Relaxed structures: Pb4SnSe2Te3

In Pb4SnSe2Te3, every Sn atom was replaced by Mg, Zn, Ge or Cd. Each began in the structure of Pb4SnSe2Te3, and the atoms and the lattice relaxed within its symmetry.

Pb4SnSe2Te3 (I4mm), relaxed in PBEsol:
{"group": "I4mm", "cell": {"a": 4.438, "c": 31.437}, "sites": [["Pb", "2a", 0, 0, 0.1011], ["Pb", "2a", 0, 0, 0.3066], ["Pb", "2a", 0, 0, 0.5025], ["Pb", "2a", 0, 0, 0.8987], ["Se", "2a", 0, 0, 0.4016], ["Se", "2a", 0, 0, 0.6002], ["Sn", "2a", 0, 0, 0.6954], ["Te", "2a", 0, 0, 0.2003], ["Te", "2a", 0, 0, 0.7953], ["Te", "2a", 0, 0, 0.9983]]}

Pb4SnSe2Te3 (I4mm), relaxed in r2SCAN:
{"group": "I4mm", "cell": {"a": 4.5, "c": 32.135}, "sites": [["Pb", "2a", 0, 0, 0.1017], ["Pb", "2a", 0, 0, 0.307], ["Pb", "2a", 0, 0, 0.5063], ["Pb", "2a", 0, 0, 0.9], ["Se", "2a", 0, 0, 0.3983], ["Se", "2a", 0, 0, 0.5981], ["Sn", "2a", 0, 0, 0.6992], ["Te", "2a", 0, 0, 0.1982], ["Te", "2a", 0, 0, 0.7945], ["Te", "2a", 0, 0, 0.9967]]}

Pb4SnSe2Te3 (I4mm), relaxed in r2SCAN+rVV10:
{"group": "I4mm", "cell": {"a": 4.472, "c": 31.716}, "sites": [["Pb", "2a", 0, 0, 0.1014], ["Pb", "2a", 0, 0, 0.3065], ["Pb", "2a", 0, 0, 0.504], ["Pb", "2a", 0, 0, 0.8993], ["Se", "2a", 0, 0, 0.4002], ["Se", "2a", 0, 0, 0.5993], ["Sn", "2a", 0, 0, 0.6971], ["Te", "2a", 0, 0, 0.1995], ["Te", "2a", 0, 0, 0.7951], ["Te", "2a", 0, 0, 0.9977]]}

Pb4MgSe2Te3 (I4mm), relaxed in PBEsol:
{"group": "I4mm", "cell": {"a": 4.407, "c": 30.961}, "sites": [["Mg", "2a", 0, 0, 0.6938], ["Pb", "2a", 0, 0, 0.1032], ["Pb", "2a", 0, 0, 0.3029], ["Pb", "2a", 0, 0, 0.5005], ["Pb", "2a", 0, 0, 0.8975], ["Se", "2a", 0, 0, 0.4024], ["Se", "2a", 0, 0, 0.6065], ["Te", "2a", 0, 0, 0.2018], ["Te", "2a", 0, 0, 0.7917], ["Te", "2a", 0, 0, 0.9995]]}

Pb4MgSe2Te3 (I4mm), relaxed in r2SCAN+rVV10:
{"group": "I4mm", "cell": {"a": 4.437, "c": 31.161}, "sites": [["Mg", "2a", 0, 0, 0.694], ["Pb", "2a", 0, 0, 0.1034], ["Pb", "2a", 0, 0, 0.3022], ["Pb", "2a", 0, 0, 0.4998], ["Pb", "2a", 0, 0, 0.8977], ["Se", "2a", 0, 0, 0.4025], ["Se", "2a", 0, 0, 0.6076], ["Te", "2a", 0, 0, 0.2015], ["Te", "2a", 0, 0, 0.7919], ["Te", "2a", 0, 0, 0.9994]]}

Pb4ZnSe2Te3 (I4mm), unstable to distortion according to a learned potential, relaxed in PBEsol:
{"group": "I4mm", "cell": {"a": 4.39, "c": 30.631}, "sites": [["Pb", "2a", 0, 0, 0.1043], ["Pb", "2a", 0, 0, 0.3021], ["Pb", "2a", 0, 0, 0.5014], ["Pb", "2a", 0, 0, 0.8963], ["Se", "2a", 0, 0, 0.4036], ["Se", "2a", 0, 0, 0.611], ["Te", "2a", 0, 0, 0.2018], ["Te", "2a", 0, 0, 0.7868], ["Te", "2a", 0, 0, 0.9985], ["Zn", "2a", 0, 0, 0.6942]]}

Pb4ZnSe2Te3 (I4mm), unstable to distortion according to a learned potential, relaxed in r2SCAN:
{"group": "I4mm", "cell": {"a": 4.46, "c": 31.148}, "sites": [["Pb", "2a", 0, 0, 0.1058], ["Pb", "2a", 0, 0, 0.2999], ["Pb", "2a", 0, 0, 0.4976], ["Pb", "2a", 0, 0, 0.8971], ["Se", "2a", 0, 0, 0.4028], ["Se", "2a", 0, 0, 0.6138], ["Te", "2a", 0, 0, 0.2018], ["Te", "2a", 0, 0, 0.7876], ["Te", "2a", 0, 0, 0.9987], ["Zn", "2a", 0, 0, 0.6949]]}

Pb4ZnSe2Te3 (I4mm), unstable to distortion according to a learned potential, relaxed in r2SCAN+rVV10:
{"group": "I4mm", "cell": {"a": 4.426, "c": 30.857}, "sites": [["Pb", "2a", 0, 0, 0.1049], ["Pb", "2a", 0, 0, 0.3009], ["Pb", "2a", 0, 0, 0.4999], ["Pb", "2a", 0, 0, 0.8967], ["Se", "2a", 0, 0, 0.4033], ["Se", "2a", 0, 0, 0.6122], ["Te", "2a", 0, 0, 0.2017], ["Te", "2a", 0, 0, 0.7873], ["Te", "2a", 0, 0, 0.9986], ["Zn", "2a", 0, 0, 0.6945]]}

Pb4GeSe2Te3 (I4mm), unstable to distortion according to a learned potential, relaxed in PBEsol:
{"group": "I4mm", "cell": {"a": 4.387, "c": 31.285}, "sites": [["Ge", "2a", 0, 0, 0.6985], ["Pb", "2a", 0, 0, 0.1028], ["Pb", "2a", 0, 0, 0.3058], ["Pb", "2a", 0, 0, 0.5069], ["Pb", "2a", 0, 0, 0.8984], ["Se", "2a", 0, 0, 0.4], ["Se", "2a", 0, 0, 0.6019], ["Te", "2a", 0, 0, 0.2], ["Te", "2a", 0, 0, 0.7894], ["Te", "2a", 0, 0, 0.9962]]}

Pb4GeSe2Te3 (I4mm), unstable to distortion according to a learned potential, relaxed in r2SCAN:
{"group": "I4mm", "cell": {"a": 4.446, "c": 32.231}, "sites": [["Ge", "2a", 0, 0, 0.7036], ["Pb", "2a", 0, 0, 0.1039], ["Pb", "2a", 0, 0, 0.3056], ["Pb", "2a", 0, 0, 0.5087], ["Pb", "2a", 0, 0, 0.9007], ["Se", "2a", 0, 0, 0.3959], ["Se", "2a", 0, 0, 0.5982], ["Te", "2a", 0, 0, 0.1988], ["Te", "2a", 0, 0, 0.7895], ["Te", "2a", 0, 0, 0.9951]]}

Pb4GeSe2Te3 (I4mm), unstable to distortion according to a learned potential, relaxed in r2SCAN+rVV10:
{"group": "I4mm", "cell": {"a": 4.419, "c": 31.759}, "sites": [["Ge", "2a", 0, 0, 0.7021], ["Pb", "2a", 0, 0, 0.1032], ["Pb", "2a", 0, 0, 0.3057], ["Pb", "2a", 0, 0, 0.5077], ["Pb", "2a", 0, 0, 0.8998], ["Se", "2a", 0, 0, 0.3977], ["Se", "2a", 0, 0, 0.5992], ["Te", "2a", 0, 0, 0.1993], ["Te", "2a", 0, 0, 0.7897], ["Te", "2a", 0, 0, 0.9956]]}

Pb4CdSe2Te3 (I4mm), unstable to distortion according to a learned potential, relaxed in PBEsol:
{"group": "I4mm", "cell": {"a": 4.412, "c": 31.02}, "sites": [["Cd", "2a", 0, 0, 0.6944], ["Pb", "2a", 0, 0, 0.1027], ["Pb", "2a", 0, 0, 0.3032], ["Pb", "2a", 0, 0, 0.5007], ["Pb", "2a", 0, 0, 0.8978], ["Se", "2a", 0, 0, 0.4025], ["Se", "2a", 0, 0, 0.6046], ["Te", "2a", 0, 0, 0.2018], ["Te", "2a", 0, 0, 0.7926], ["Te", "2a", 0, 0, 0.9997]]}

Pb4CdSe2Te3 (I4mm), unstable to distortion according to a learned potential, relaxed in r2SCAN:
{"group": "I4mm", "cell": {"a": 4.475, "c": 31.489}, "sites": [["Cd", "2a", 0, 0, 0.6943], ["Pb", "2a", 0, 0, 0.1032], ["Pb", "2a", 0, 0, 0.3017], ["Pb", "2a", 0, 0, 0.4984], ["Pb", "2a", 0, 0, 0.8983], ["Se", "2a", 0, 0, 0.4025], ["Se", "2a", 0, 0, 0.606], ["Te", "2a", 0, 0, 0.0001], ["Te", "2a", 0, 0, 0.2018], ["Te", "2a", 0, 0, 0.7938]]}

Pb4CdSe2Te3 (I4mm), unstable to distortion according to a learned potential, relaxed in r2SCAN+rVV10:
{"group": "I4mm", "cell": {"a": 4.444, "c": 31.239}, "sites": [["Cd", "2a", 0, 0, 0.6944], ["Pb", "2a", 0, 0, 0.1029], ["Pb", "2a", 0, 0, 0.3025], ["Pb", "2a", 0, 0, 0.4999], ["Pb", "2a", 0, 0, 0.8981], ["Se", "2a", 0, 0, 0.4025], ["Se", "2a", 0, 0, 0.6051], ["Te", "2a", 0, 0, 0.2017], ["Te", "2a", 0, 0, 0.7932], ["Te", "2a", 0, 0, 0.9998]]}

Pb4GeSe2Te3 (I4mm), held on the lattice of Pb4SnSe2Te3, relaxed in HSE06:
{"group": "I4mm", "cell": {"a": 4.492, "c": 32.056}, "sites": [["Ge", "2a", 0, 0, 0.7036], ["Pb", "2a", 0, 0, 0.1037], ["Pb", "2a", 0, 0, 0.3051], ["Pb", "2a", 0, 0, 0.508], ["Pb", "2a", 0, 0, 0.9009], ["Se", "2a", 0, 0, 0.3959], ["Se", "2a", 0, 0, 0.5979], ["Te", "2a", 0, 0, 0.1991], ["Te", "2a", 0, 0, 0.7899], ["Te", "2a", 0, 0, 0.9958]]}

Pb4GeSe2Te3 (I4mm), held on the lattice of Pb4SnSe2Te3, relaxed in PBEsol:
{"group": "I4mm", "cell": {"a": 4.438, "c": 31.437}, "sites": [["Ge", "2a", 0, 0, 0.6999], ["Pb", "2a", 0, 0, 0.1029], ["Pb", "2a", 0, 0, 0.3054], ["Pb", "2a", 0, 0, 0.5069], ["Pb", "2a", 0, 0, 0.899], ["Se", "2a", 0, 0, 0.399], ["Se", "2a", 0, 0, 0.6008], ["Te", "2a", 0, 0, 0.1998], ["Te", "2a", 0, 0, 0.7899], ["Te", "2a", 0, 0, 0.9964]]}

Pb4GeSe2Te3 (I4mm), held on the lattice of Pb4SnSe2Te3, relaxed in r2SCAN:
{"group": "I4mm", "cell": {"a": 4.5, "c": 32.148}, "sites": [["Ge", "2a", 0, 0, 0.7041], ["Pb", "2a", 0, 0, 0.1036], ["Pb", "2a", 0, 0, 0.3054], ["Pb", "2a", 0, 0, 0.5079], ["Pb", "2a", 0, 0, 0.901], ["Se", "2a", 0, 0, 0.3959], ["Se", "2a", 0, 0, 0.5975], ["Te", "2a", 0, 0, 0.1989], ["Te", "2a", 0, 0, 0.7901], ["Te", "2a", 0, 0, 0.9956]]}

Pb4GeSe2Te3 (I4mm), held on the lattice of Pb4SnSe2Te3, relaxed in r2SCAN+rVV10:
{"group": "I4mm", "cell": {"a": 4.472, "c": 31.723}, "sites": [["Ge", "2a", 0, 0, 0.7027], ["Pb", "2a", 0, 0, 0.103], ["Pb", "2a", 0, 0, 0.3053], ["Pb", "2a", 0, 0, 0.507], ["Pb", "2a", 0, 0, 0.9002], ["Se", "2a", 0, 0, 0.3976], ["Se", "2a", 0, 0, 0.5985], ["Te", "2a", 0, 0, 0.1994], ["Te", "2a", 0, 0, 0.7903], ["Te", "2a", 0, 0, 0.996]]}
